Computed properties of Ti4Nb3Pt2 (P-3m1)

The starting structure is a calculated one from the Alexandria database (agm005628595).

The geometry is from r2SCAN (our DFT code, 500 eV cutoff) under symmetry constraints. Single-point runs followed with the hybrid HSE06 (our DFT code). Values from PBEsol (our DFT code) and the machine-learned potential PET-OMat-S follow a separate relaxation.

Computing times, on virtual CPUs of a shared AMD EPYC server
Method | k-points | One run
r2SCAN (our DFT code) | 9×9×4 | 47 s on 1 CPU
r2SCAN (VASP) | 9×9×4 | not given
PBEsol (our DFT code) | 9×9×4 | 32 s on 1 CPU
r2SCAN+SOC (our DFT code) | 9×9×4 | 55 s on 2 CPUs
OFR2 (VASP) | 9×9×4 | not given
r2SCAN-L (VASP) | 9×9×4 | not given
HSE06 (our DFT code) | 9×9×4 | 39 s on 8 CPUs
PET-OMat-S | n/a | under 1 s on 1 CPU
One run is the wall time to compute the 9-atom cell from scratch, at fixed geometry with those k-points, plus any analysis of its bands, orbitals and charges, which differs between methods.

HSE06 tends to make a metal's bands too wide and its moments too large, so a GGA is often nearer to measurement. The density of states is a broadened average over interpolated bands, and can be 20% or more from the value at the Fermi level itself.

The crystal is trigonal (P-3m1). Its primitive cell in extended XYZ format, in Å:
9
Lattice="2.2251 -3.8539 0 2.2251 3.8539 0 0 0 8.4966" pbc="T T T"
Ti 0 0 2.771
Ti 0 0 5.726
Ti 2.225 -1.285 0.88
Ti 2.225 1.285 7.617
Nb 0 0 0
Nb 2.225 -1.285 3.798
Nb 2.225 1.285 4.699
Pt 2.225 -1.285 6.609
Pt 2.225 1.285 1.887

Property | r2SCAN | HSE06 | PBEsol | PET-OMat-S
Formation energy (eV/atom) | −0.541 | n/a | −0.521 | −0.483
Volume per atom (Å³) | 16.19 | n/a | 15.81 | 16.44
Bulk modulus (GPa) | n/a | n/a | 187 | 166
Density of states at E_F (states/eV per atom) | 0.57 | 0.45 | 0.61 | n/a
Shear modulus (GPa) | n/a | n/a | 87 | 68
Debye temperature from elasticity (K) | n/a | n/a | 391 | 348
Highest phonon at Γ (cm⁻¹) | n/a | n/a | 271 | 248

It has no band gap in r2SCAN, and the states at the Fermi level are mainly Ti d and Nb d. It has none in HSE06 either.

At 0 K, PBEsol finds no imaginary vibration at the zone centre.